Mn5NiP4 (Cmc21)

The starting structure is that of Mn3As2 (Cmc21), with the Mn on one of its sites replaced by Ni, and As replaced by P.

VASP relaxed the atoms and the lattice in PBE, with PBE PAW potentials (P, Mn_pv, Ni_pv), a 520 eV cutoff, Gaussian smearing of 0.1 eV and 8×8×2 k-points along the computed cell's own vectors. The spins are collinear and spin–orbit coupling is left out, so no moment has an orbital part. An atom's moment is the part within a sphere round it, so the atoms' moments needn't add up to the cell's. In a test, such moments on V to Ni lay typically 0.2 to 0.4 μB from measured ordered moments. In a test, a search of spin orders like the one below ended with antiparallel spins for three in four known antiferromagnets, and with parallel ones for seven in eight ferromagnets.

Computing times, on virtual CPUs of a shared server
Method | k-points | Work | Runs | Total CPU time
PBE (VASP) | 8×8×2 | 1 cell of 20 atoms, relaxed | 5 | 6.1 h
A total includes any relaxation, mostly from another method's geometry, and further runs for band edges, spin states, other properties or references, whose cells and meshes can differ.

The PBE formation energy is against the pure elements, each relaxed by the same method, and has no fitted corrections. In a test on known compounds, such values lay typically 0.05 eV per atom from measured enthalpies, and over 0.18 in one case of ten. It doesn't show whether the crystal is stable against other compounds.

Net spin moment of the 20-atom cell: PBE gives 15.60 μB
Formation energy: PBE gives −0.509 eV/atom
Volume: PBE gives 11.79 Å³ per atom

In PBE the state given has parallel spins, and no gap or one of under 0.1 eV. Its spins started with sizes of 4 μB on Mn and 1.5 μB on Ni. The crystal was first relaxed from a start with parallel spins, and two other patterns of signs were then tried at that geometry. The first state is the one given. The nearest other had antiparallel spins that don't cancel, with a net moment of 12.38 μB for this cell, and lay 1 meV per atom of Mn above it. So small a difference leaves the true order open. The relaxation kept the symmetry of the atoms and their starting spins. Any distortions of under 0.02 Å were then averaged out.

The crystal is orthorhombic, Cmc21 (No. 36), with a = 3.318 Å, b = 12.466 Å, c = 11.399 Å. These and the sites are of the conventional cell, and the computed one has 20 atoms.

Element | Site | Position | Spin moment in PBE (μB)
P | 4a | 0, 0.7183, 0.0180 | −0.07
P | 4a | 0, 0.4318, 0.2868 | −0.09
P | 4a | 0, 0.7004, 0.2833 | −0.07
P | 4a | 0, 0.0353, 0.5021 | −0.10
Mn | 4a | 0, 0.1280, 0.9185 | 1.34
Mn | 4a | 0, 0.5398, 0.1146 | 2.31
Mn | 4a | 0, 0.0622, 0.3093 | 1.36
Mn | 4a | 0, 0.6623, 0.4728 | 1.41
Mn | 4a | 0, 0.1391, 0.6758 | 1.68
Ni | 4a | 0, 0.2004, 0.1489 | 0.16